Cubic K2WAgI6 from first principles

K2WAgI6 was built from K2MoAgBr6 (Fm-3m) by replacing Mo by W, then replacing Br by I.

We optimised the atoms and lattice with plane-wave PBEsol in VASP, keeping the symmetry. For comparison we relaxed it with the machine-learned potential PET-MAD-S 1.6.

Computing times, on virtual CPUs of a shared server
Method | k-points | One run
PBEsol (VASP) | 6×6×6 | 4.4 min on 1 CPU
SCAN (VASP) | 6×6×6 | 3.5 min on 4 CPUs
PET-MAD-S 1.6 | n/a | under 1 s on 1 CPU
One run is the wall time to compute the 10-atom cell from scratch, at fixed geometry with those k-points, plus any analysis of its bands, orbitals and charges, which differs between methods.

A machine-learned potential finds that this structure, once disturbed, distorts and gains at least 51 meV per atom. The density of states is a broadened average over interpolated bands, and can be 20% or more from the value at the Fermi level itself. The formation energy's elemental references include the I2 molecule.

{"space_group": "Fm-3m (No. 225)", "abc_angstrom": [11.315, 11.315, 11.315], "angles": [90, 90, 90], "sites": [["K", "8c", 0.25, 0.25, 0.25], ["I", "24e", 0, 0, 0.242], ["W", "4a", 0, 0, 0], ["Ag", "4b", 0, 0, 0.5]]}

Formation energy (eV/atom): PBEsol gives −0.598, PET-MAD-S 1.6 gives −0.677
Volume per atom (Å³): PBEsol gives 36.21, PET-MAD-S 1.6 gives 37.89
Bulk modulus (GPa): PET-MAD-S 1.6 gives 24
Density of states at E_F (states/eV per atom): PBEsol gives 1.07

It has no band gap in PBEsol, and the states at the Fermi level are mainly W d.

At 0 K, PET-MAD-S 1.6 finds a vibration that is very soft or unstable.